Triclinic MgZn3Si4N8 from first principles

This crystal was built from ZnSiN2 (Pna21) by replacing 25% of the Zn by Mg in an ordered pattern.

We optimised the atoms and lattice with plane-wave PBEsol in VASP. We then ran the hybrid B3LYP (VASP) on the result. For comparison we relaxed it with the machine-learned potential PET-OMAD-S.

Computing times, on virtual CPUs of a shared server
Method | k-points | One run
PBEsol (VASP) | 5×4×5 | 3.5 min on 2 CPUs
B3LYP (VASP) | 3×2×3 | 10 min on 6 CPUs
PET-OMAD-S | n/a | under 1 s on 1 CPU
One run is the wall time to compute the 16-atom cell from scratch, at fixed geometry with those k-points, plus any analysis of its bands, orbitals and charges, which differs between methods.

The B3LYP k-mesh misses a band edge, which was reached by a step of 0.25 eV along the PBEsol bands.

The crystal is triclinic (P1). Its primitive cell in POSCAR format:
MgZn3Si4N8
1.0
5.2485 0.0001 0.0027
0.0001 6.2947 0.0029
0.0026 0.0023 5.023
N Si Mg Zn
8 4 1 3
Direct
0.5498 0.9008 0.1466
0.4447 0.0998 0.6475
0.9436 0.4002 0.647
0.0588 0.5966 0.1469
0.6081 0.3489 0.0908
0.393 0.651 0.5908
0.8931 0.8482 0.584
0.1077 0.1537 0.0903
0.5715 0.8747 0.4927
0.4258 0.1269 0.9952
0.9289 0.3751 0.9949
0.073 0.6238 0.4924
0.9169 0.8762 0.0002
0.0844 0.1257 0.4946
0.5838 0.3756 0.4952
0.4168 0.6227 0.995

Band gap (eV): PBEsol gives 3.43, B3LYP gives 5.45
Formation energy (eV/atom): PBEsol gives −1.030, PET-OMAD-S gives −1.027
Volume per atom (Å³): PBEsol gives 10.37, PET-OMAD-S gives 10.37
Bulk modulus (GPa): PET-OMAD-S gives 193
Harmonic-mean electron mass (m_e): PBEsol gives 0.341
Harmonic-mean hole mass (m_e): PBEsol gives 1.14

In PBEsol the gap is indirect; the valence edge is mainly N p; the conduction edge is mainly N s and Zn s.

At 0 K, PET-OMAD-S finds no imaginary vibration in a supercell of 64 atoms.